Crystal record: HgZn5STe5 (P3m1)

This crystal was derived from CdZn5STe5 (P3m1; itself made from ZnTe by substitution) by replacing Cd by Hg.

Structure relaxed by r2SCAN in our DFT code. Also run on that structure: the hybrid HSEsol (VASP). Relaxed separately: PBEsol (our DFT code).

Computing times, on virtual CPUs of a shared Intel Xeon (Granite Rapids) server
Method | k-points | One run
r2SCAN (our DFT code) | 7×7×1 | 2.9 min on 1 CPU
PBEsol (our DFT code) | 7×7×1 | 2.1 min on 1 CPU
TASK (GPAW) | 7×7×1 | not given
HSEsol (VASP) | 4×4×1 | not given
One run is the wall time to compute the 12-atom cell from scratch, at fixed geometry with those k-points, plus any analysis of its bands, orbitals and charges, which differs between methods.

Spin-orbit coupling is left out of the properties listed below, though the crystal holds Hg and Te. The formation energy's elemental references include the S8 molecule.

data_HgZn5STe5
_symmetry_space_group_name_H-M 'P3m1'
_symmetry_Int_Tables_number 156
_cell_length_a 4.285
_cell_length_b 4.285
_cell_length_c 21.211
_cell_angle_alpha 90
_cell_angle_beta 90
_cell_angle_gamma 120
loop_
_atom_site_label
_atom_site_fract_x
_atom_site_fract_y
_atom_site_fract_z
S1 0.6667 0.3333 0.703
Zn1 0.6667 0.3333 0.8132
Zn2 0.3333 0.6667 0.675
Zn3 0.6667 0.3333 0.5073
Zn4 0.3333 0.6667 0.3394
Zn5 0.6667 0.3333 0.1719
Hg1 0.3333 0.6667 0.9881
Te1 0.3333 0.6667 0.8568
Te2 0.3333 0.6667 0.5503
Te3 0.6667 0.3333 0.3827
Te4 0.3333 0.6667 0.2147
Te5 0.6667 0.3333 0.0476

Property | r2SCAN | HSEsol | PBEsol
Band gap (eV) | 0.27 | 0.59 | 0.00
Formation energy (eV/atom) | −0.509 | n/a | −0.366
Volume per atom (Å³) | 28.11 | n/a | 27.45
Bulk modulus (GPa) | 50 | n/a | 50

The r2SCAN gap is so narrow that the bands may be crossed or inverted. TASK in the program GPAW disagrees on the band gap, giving 1.00 eV.

At 0 K, PBEsol finds no imaginary vibration at the zone centre.